Relaxed structures: TiIr2Al

One point defect at a time was put into TiIr2Al: Ir vacancy; O interstitial. The perfect cell has 32 atoms. Its lattice was held, and the atoms relaxed.

TiIr2Al (P4/mmm), relaxed in r2SCAN:
{"group": "P4/mmm", "cell": {"a": 4.103, "c": 3.393}, "sites": [["Al", "1c", 0.5, 0.5, 0], ["Ir", "2e", 0, 0.5, 0.5], ["Ti", "1a", 0, 0, 0]]}

A neutral Ir vacancy in TiIr2Al (P4/mmm), 32-atom cell, relaxed in r2SCAN:
{"group": "Immm", "cell": {"a": 8.206, "b": 8.206, "c": 13.572}, "sites": [["Al", "8m", 0.2485, 0, 0.1254], ["Al", "8m", 0.25, 0.5, 0.123], ["Ir", "2a", 0, 0, 0], ["Ir", "2b", 0, 0.5, 0.5], ["Ir", "2c", 0, 0, 0.5], ["Ir", "4i", 0, 0, 0.2455], ["Ir", "4j", 0, 0.5, 0.2485], ["Ir", "8k", 0.25, 0.25, 0.25], ["Ir", "8n", 0.2482, 0.2502, 0], ["Ti", "8l", 0, 0.2477, 0.3732], ["Ti", "8l", 0, 0.2595, 0.1184]]}

A neutral Ir vacancy in TiIr2Al (P4/mmm), 32-atom cell, relaxed in PBE:
{"group": "Immm", "cell": {"a": 8.249, "b": 8.249, "c": 13.678}, "sites": [["Al", "8m", 0.2485, 0, 0.1256], ["Al", "8m", 0.2495, 0.5, 0.1227], ["Ir", "2a", 0, 0, 0], ["Ir", "2b", 0, 0.5, 0.5], ["Ir", "2c", 0, 0, 0.5], ["Ir", "4i", 0, 0, 0.246], ["Ir", "4j", 0, 0.5, 0.2481], ["Ir", "8k", 0.25, 0.25, 0.25], ["Ir", "8n", 0.2482, 0.2502, 0], ["Ti", "8l", 0, 0.2481, 0.3732], ["Ti", "8l", 0, 0.2595, 0.1183]]}

A neutral O interstitial in TiIr2Al (P4/mmm), 32-atom cell, relaxed in r2SCAN:
33
Lattice="0 8.2056 0 -8.2056 0 0 4.1028 4.1028 6.7861" pbc="T T T"
Al -2.095 2.026 0.037
Ti -8.176 4.15 0.019
Ti -4.113 8.213 0.019
Ir -3.929 5.945 1.481
Ir -6.38 8.397 1.481
Ir -0.04 2.11 1.63
Ir -2.01 4.081 1.63
Ir -4.137 2.053 1.737
Ir -6.132 4.119 1.72
Ir -0.001 6.194 1.72
Ir -2.067 8.189 1.737
O -5.258 7.067 2.499
Al -2.059 2.061 3.359
Ti -0.052 4.068 3.356
Ti -4.096 4.154 3.404
Al -2.085 6.133 3.391
Ti -4.132 8.194 3.449
Ti 0.034 8.23 3.404
Al 2.013 10.24 3.391
Al 1.954 6.075 3.581
Ir -2.078 8.197 5.039
Ir -4.129 10.247 5.039
Ir -2.074 4.093 5.094
Ir 1.994 4.069 5.068
Ir -0.051 6.114 5.068
Ir -0.028 10.251 5.094
Ir -4.138 6.142 5.206
Ir 2.022 8.188 5.206
Ti 4.015 4.085 6.747
Al -2.076 6.203 6.732
Ti -0.035 8.135 6.747
Al -2.082 10.243 6.723
Al 2.083 10.25 6.732

A neutral O interstitial in TiIr2Al (P4/mmm), 32-atom cell, relaxed in PBE:
33
Lattice="0 8.2486 0 -8.2486 0 0 4.1243 4.1243 6.8388" pbc="T T T"
Al -2.106 2.036 0.028
Ti -8.222 4.168 0.018
Ti -4.138 8.253 0.025
Ir -3.944 5.98 1.501
Ir -6.411 8.447 1.501
Ir -0.041 2.121 1.64
Ir -2.021 4.101 1.64
Ir -4.155 2.068 1.743
Ir -6.163 4.141 1.733
Ir -0.001 6.228 1.733
Ir -2.074 8.235 1.743
O -5.285 7.106 2.528
Al -2.068 2.073 3.386
Ti -0.059 4.083 3.38
Ti -4.116 4.172 3.435
Al -2.095 6.163 3.418
Ti 0.03 8.274 3.435
Al 2.021 10.296 3.418
Ti -4.142 8.248 3.466
Al 1.952 6.094 3.602
Ir -2.086 4.111 5.139
Ir 2.003 4.087 5.111
Ir -0.055 6.145 5.111
Ir -2.092 8.24 5.081
Ir -4.15 10.299 5.081
Ir -0.03 10.304 5.139
Ir -4.16 6.174 5.235
Ir 2.032 8.231 5.235
Ti 4.04 4.11 6.797
Al -2.088 6.239 6.784
Ti -0.032 8.182 6.797
Al -2.092 10.298 6.79
Al 2.097 10.302 6.784
